Relaxed structures: Y4Au3Li

Biaxial strain was applied to Y4Au3Li in the (001) plane. Positive strain is tensile. The atoms and the rest of the lattice relaxed, so that the only stress is the imposed one.

Y4Au3Li (P4/mmm), relaxed in LDA (VASP):
{"group": "P4/mmm", "cell": {"a": 3.565, "c": 13.992}, "sites": [["Au", "1c", 0.5, 0.5, 0], ["Au", "2h", 0.5, 0.5, 0.2538], ["Li", "1d", 0.5, 0.5, 0.5], ["Y", "2g", 0, 0, 0.1227], ["Y", "2g", 0, 0, 0.3656]]}

Y4Au3Li (P4/mmm), relaxed in r2SCAN+SOC (our DFT code):
{"group": "P4/mmm", "cell": {"a": 3.624, "c": 14.39}, "sites": [["Au", "1c", 0.5, 0.5, 0], ["Au", "2h", 0.5, 0.5, 0.2529], ["Li", "1d", 0.5, 0.5, 0.5], ["Y", "2g", 0, 0, 0.1217], ["Y", "2g", 0, 0, 0.3624]]}

Y4Au3Li (P4/mmm), relaxed in HSEsol (our DFT code):
{"group": "P4/mmm", "cell": {"a": 3.583, "c": 14.405}, "sites": [["Au", "1c", 0.5, 0.5, 0], ["Au", "2h", 0.5, 0.5, 0.2526], ["Li", "1d", 0.5, 0.5, 0.5], ["Y", "2g", 0, 0, 0.1224], ["Y", "2g", 0, 0, 0.365]]}

Y4Au3Li (P4/mmm), relaxed in vdW-DF-C09 (SIESTA):
{"group": "P4/mmm", "cell": {"a": 3.563, "c": 14.088}, "sites": [["Au", "1c", 0.5, 0.5, 0], ["Au", "2h", 0.5, 0.5, 0.2495], ["Li", "1d", 0.5, 0.5, 0.5], ["Y", "2g", 0, 0, 0.1225], ["Y", "2g", 0, 0, 0.3663]]}

Y4Au3Li (P4/mmm), -2.4% biaxial strain in the (001) plane, relaxed in r2SCAN (our DFT code):
{"group": "P4/mmm", "cell": {"a": 3.542, "c": 14.771}, "sites": [["Au", "1c", 0.5, 0.5, 0], ["Au", "2h", 0.5, 0.5, 0.2512], ["Li", "1d", 0.5, 0.5, 0.5], ["Y", "2g", 0, 0, 0.122], ["Y", "2g", 0, 0, 0.3637]]}

Y4Au3Li (P4/mmm), -2.4% biaxial strain in the (001) plane, relaxed in PBEsol (our DFT code):
{"group": "P4/mmm", "cell": {"a": 3.509, "c": 14.567}, "sites": [["Au", "1c", 0.5, 0.5, 0], ["Au", "2h", 0.5, 0.5, 0.2514], ["Li", "1d", 0.5, 0.5, 0.5], ["Y", "2g", 0, 0, 0.1225], ["Y", "2g", 0, 0, 0.3652]]}

Y4Au3Li (P4/mmm), -2.4% biaxial strain in the (001) plane, relaxed in LDA (VASP):
{"group": "P4/mmm", "cell": {"a": 3.479, "c": 14.386}, "sites": [["Au", "1c", 0.5, 0.5, 0], ["Au", "2h", 0.5, 0.5, 0.2522], ["Li", "1d", 0.5, 0.5, 0.5], ["Y", "2g", 0, 0, 0.123], ["Y", "2g", 0, 0, 0.3663]]}

Y4Au3Li (P4/mmm), -2.4% biaxial strain in the (001) plane, relaxed in HSE06 (our DFT code):
{"group": "P4/mmm", "cell": {"a": 3.531, "c": 14.821}, "sites": [["Au", "1c", 0.5, 0.5, 0], ["Au", "2h", 0.5, 0.5, 0.2514], ["Li", "1d", 0.5, 0.5, 0.5], ["Y", "2g", 0, 0, 0.123], ["Y", "2g", 0, 0, 0.366]]}

Y4Au3Li (P4/mmm), -2.4% biaxial strain in the (001) plane, relaxed in vdW-DF-C09 (SIESTA):
{"group": "P4/mmm", "cell": {"a": 3.477, "c": 14.533}, "sites": [["Au", "1c", 0.5, 0.5, 0], ["Au", "2h", 0.5, 0.5, 0.2482], ["Li", "1d", 0.5, 0.5, 0.5], ["Y", "2g", 0, 0, 0.1224], ["Y", "2g", 0, 0, 0.3659]]}

Y4Au3Li (P4/mmm), -1.2% biaxial strain in the (001) plane, relaxed in r2SCAN (our DFT code):
{"group": "P4/mmm", "cell": {"a": 3.585, "c": 14.594}, "sites": [["Au", "1c", 0.5, 0.5, 0], ["Au", "2h", 0.5, 0.5, 0.2519], ["Li", "1d", 0.5, 0.5, 0.5], ["Y", "2g", 0, 0, 0.1218], ["Y", "2g", 0, 0, 0.3633]]}

Y4Au3Li (P4/mmm), -1.2% biaxial strain in the (001) plane, relaxed in PBEsol (our DFT code):
{"group": "P4/mmm", "cell": {"a": 3.553, "c": 14.371}, "sites": [["Au", "1c", 0.5, 0.5, 0], ["Au", "2h", 0.5, 0.5, 0.2522], ["Li", "1d", 0.5, 0.5, 0.5], ["Y", "2g", 0, 0, 0.1224], ["Y", "2g", 0, 0, 0.3651]]}

Y4Au3Li (P4/mmm), -1.2% biaxial strain in the (001) plane, relaxed in LDA (VASP):
{"group": "P4/mmm", "cell": {"a": 3.522, "c": 14.178}, "sites": [["Au", "1c", 0.5, 0.5, 0], ["Au", "2h", 0.5, 0.5, 0.253], ["Li", "1d", 0.5, 0.5, 0.5], ["Y", "2g", 0, 0, 0.1228], ["Y", "2g", 0, 0, 0.366]]}

Y4Au3Li (P4/mmm), -1.2% biaxial strain in the (001) plane, relaxed in HSE06 (our DFT code):
{"group": "P4/mmm", "cell": {"a": 3.574, "c": 14.675}, "sites": [["Au", "1c", 0.5, 0.5, 0], ["Au", "2h", 0.5, 0.5, 0.2522], ["Li", "1d", 0.5, 0.5, 0.5], ["Y", "2g", 0, 0, 0.1227], ["Y", "2g", 0, 0, 0.3657]]}

Y4Au3Li (P4/mmm), -1.2% biaxial strain in the (001) plane, relaxed in vdW-DF-C09 (SIESTA):
{"group": "P4/mmm", "cell": {"a": 3.52, "c": 14.296}, "sites": [["Au", "1c", 0.5, 0.5, 0], ["Au", "2h", 0.5, 0.5, 0.2488], ["Li", "1d", 0.5, 0.5, 0.5], ["Y", "2g", 0, 0, 0.1224], ["Y", "2g", 0, 0, 0.3661]]}

Y4Au3Li (P4/mmm), +1.2% biaxial strain in the (001) plane, relaxed in r2SCAN (our DFT code):
{"group": "P4/mmm", "cell": {"a": 3.672, "c": 14.281}, "sites": [["Au", "1c", 0.5, 0.5, 0], ["Au", "2h", 0.5, 0.5, 0.2537], ["Li", "1d", 0.5, 0.5, 0.5], ["Y", "2g", 0, 0, 0.1217], ["Y", "2g", 0, 0, 0.3624]]}

Y4Au3Li (P4/mmm), +1.2% biaxial strain in the (001) plane, relaxed in PBEsol (our DFT code):
{"group": "P4/mmm", "cell": {"a": 3.639, "c": 14.036}, "sites": [["Au", "1c", 0.5, 0.5, 0], ["Au", "2h", 0.5, 0.5, 0.2539], ["Li", "1d", 0.5, 0.5, 0.5], ["Y", "2g", 0, 0, 0.1223], ["Y", "2g", 0, 0, 0.3643]]}

Y4Au3Li (P4/mmm), +1.2% biaxial strain in the (001) plane, relaxed in LDA (VASP):
{"group": "P4/mmm", "cell": {"a": 3.608, "c": 13.821}, "sites": [["Au", "1c", 0.5, 0.5, 0], ["Au", "2h", 0.5, 0.5, 0.2548], ["Li", "1d", 0.5, 0.5, 0.5], ["Y", "2g", 0, 0, 0.1226], ["Y", "2g", 0, 0, 0.3652]]}

Y4Au3Li (P4/mmm), +1.2% biaxial strain in the (001) plane, relaxed in HSE06 (our DFT code):
{"group": "P4/mmm", "cell": {"a": 3.661, "c": 14.429}, "sites": [["Au", "1c", 0.5, 0.5, 0], ["Au", "2h", 0.5, 0.5, 0.2544], ["Li", "1d", 0.5, 0.5, 0.5], ["Y", "2g", 0, 0, 0.1222], ["Y", "2g", 0, 0, 0.365]]}

Y4Au3Li (P4/mmm), +1.2% biaxial strain in the (001) plane, relaxed in vdW-DF-C09 (SIESTA):
{"group": "P4/mmm", "cell": {"a": 3.606, "c": 13.9}, "sites": [["Au", "1c", 0.5, 0.5, 0], ["Au", "2h", 0.5, 0.5, 0.2502], ["Li", "1d", 0.5, 0.5, 0.5], ["Y", "2g", 0, 0, 0.1225], ["Y", "2g", 0, 0, 0.3664]]}

Y4Au3Li (P4/mmm), +2.4% biaxial strain in the (001) plane, relaxed in r2SCAN (our DFT code):
{"group": "P4/mmm", "cell": {"a": 3.716, "c": 14.142}, "sites": [["Au", "1c", 0.5, 0.5, 0], ["Au", "2h", 0.5, 0.5, 0.2549], ["Li", "1d", 0.5, 0.5, 0.5], ["Y", "2g", 0, 0, 0.1215], ["Y", "2g", 0, 0, 0.3621]]}

Y4Au3Li (P4/mmm), +2.4% biaxial strain in the (001) plane, relaxed in PBEsol (our DFT code):
{"group": "P4/mmm", "cell": {"a": 3.682, "c": 13.889}, "sites": [["Au", "1c", 0.5, 0.5, 0], ["Au", "2h", 0.5, 0.5, 0.2552], ["Li", "1d", 0.5, 0.5, 0.5], ["Y", "2g", 0, 0, 0.1221], ["Y", "2g", 0, 0, 0.3639]]}

Y4Au3Li (P4/mmm), +2.4% biaxial strain in the (001) plane, relaxed in LDA (VASP):
{"group": "P4/mmm", "cell": {"a": 3.65, "c": 13.661}, "sites": [["Au", "1c", 0.5, 0.5, 0], ["Au", "2h", 0.5, 0.5, 0.256], ["Li", "1d", 0.5, 0.5, 0.5], ["Y", "2g", 0, 0, 0.1224], ["Y", "2g", 0, 0, 0.3647]]}

Y4Au3Li (P4/mmm), +2.4% biaxial strain in the (001) plane, relaxed in r2SCAN+SOC (our DFT code):
{"group": "P4/mmm", "cell": {"a": 3.711, "c": 14.104}, "sites": [["Au", "1c", 0.5, 0.5, 0], ["Au", "2h", 0.5, 0.5, 0.255], ["Li", "1d", 0.5, 0.5, 0.5], ["Y", "2g", 0, 0, 0.1215], ["Y", "2g", 0, 0, 0.3618]]}

Y4Au3Li (P4/mmm), +2.4% biaxial strain in the (001) plane, relaxed in HSEsol (our DFT code):
{"group": "P4/mmm", "cell": {"a": 3.668, "c": 14.148}, "sites": [["Au", "1c", 0.5, 0.5, 0], ["Au", "2h", 0.5, 0.5, 0.2549], ["Li", "1d", 0.5, 0.5, 0.5], ["Y", "2g", 0, 0, 0.1217], ["Y", "2g", 0, 0, 0.3642]]}

Y4Au3Li (P4/mmm), +2.4% biaxial strain in the (001) plane, relaxed in HSE06 (our DFT code):
{"group": "P4/mmm", "cell": {"a": 3.704, "c": 14.297}, "sites": [["Au", "1c", 0.5, 0.5, 0], ["Au", "2h", 0.5, 0.5, 0.2556], ["Li", "1d", 0.5, 0.5, 0.5], ["Y", "2g", 0, 0, 0.1218], ["Y", "2g", 0, 0, 0.3646]]}

Y4Au3Li (P4/mmm), +2.4% biaxial strain in the (001) plane, relaxed in vdW-DF-C09 (SIESTA):
{"group": "P4/mmm", "cell": {"a": 3.648, "c": 13.731}, "sites": [["Au", "1c", 0.5, 0.5, 0], ["Au", "2h", 0.5, 0.5, 0.2509], ["Li", "1d", 0.5, 0.5, 0.5], ["Y", "2g", 0, 0, 0.1225], ["Y", "2g", 0, 0, 0.3662]]}

Y4Au3Li (P4/mmm), +2.4% biaxial strain in the (001) plane, other dimensions held, relaxed in r2SCAN (our DFT code):
{"group": "P4/mmm", "cell": {"a": 3.716, "c": 14.433}, "sites": [["Au", "1c", 0.5, 0.5, 0], ["Au", "2h", 0.5, 0.5, 0.2533], ["Li", "1d", 0.5, 0.5, 0.5], ["Y", "2g", 0, 0, 0.1206], ["Y", "2g", 0, 0, 0.3589]]}

Y4Au3Li (P4/mmm), +2.4% biaxial strain in the (001) plane, other dimensions held, relaxed in PBEsol (our DFT code):
{"group": "P4/mmm", "cell": {"a": 3.682, "c": 14.197}, "sites": [["Au", "1c", 0.5, 0.5, 0], ["Au", "2h", 0.5, 0.5, 0.2535], ["Li", "1d", 0.5, 0.5, 0.5], ["Y", "2g", 0, 0, 0.1212], ["Y", "2g", 0, 0, 0.3606]]}

Y4Au3Li (P4/mmm), +2.4% biaxial strain in the (001) plane, other dimensions held, relaxed in LDA (VASP):
{"group": "P4/mmm", "cell": {"a": 3.65, "c": 13.991}, "sites": [["Au", "1c", 0.5, 0.5, 0], ["Au", "2h", 0.5, 0.5, 0.2543], ["Li", "1d", 0.5, 0.5, 0.5], ["Y", "2g", 0, 0, 0.1214], ["Y", "2g", 0, 0, 0.3614]]}

Y4Au3Li (P4/mmm), +2.4% biaxial strain in the (001) plane, other dimensions held, relaxed in HSE06 (our DFT code):
{"group": "P4/mmm", "cell": {"a": 3.704, "c": 14.549}, "sites": [["Au", "1c", 0.5, 0.5, 0], ["Au", "2h", 0.5, 0.5, 0.2544], ["Li", "1d", 0.5, 0.5, 0.5], ["Y", "2g", 0, 0, 0.121], ["Y", "2g", 0, 0, 0.3621]]}

Y4Au3Li (P4/mmm), +2.4% biaxial strain in the (001) plane, other dimensions held, relaxed in vdW-DF-C09 (SIESTA):
{"group": "P4/mmm", "cell": {"a": 3.648, "c": 14.092}, "sites": [["Au", "1c", 0.5, 0.5, 0], ["Au", "2h", 0.5, 0.5, 0.2486], ["Li", "1d", 0.5, 0.5, 0.5], ["Y", "2g", 0, 0, 0.1212], ["Y", "2g", 0, 0, 0.3623]]}
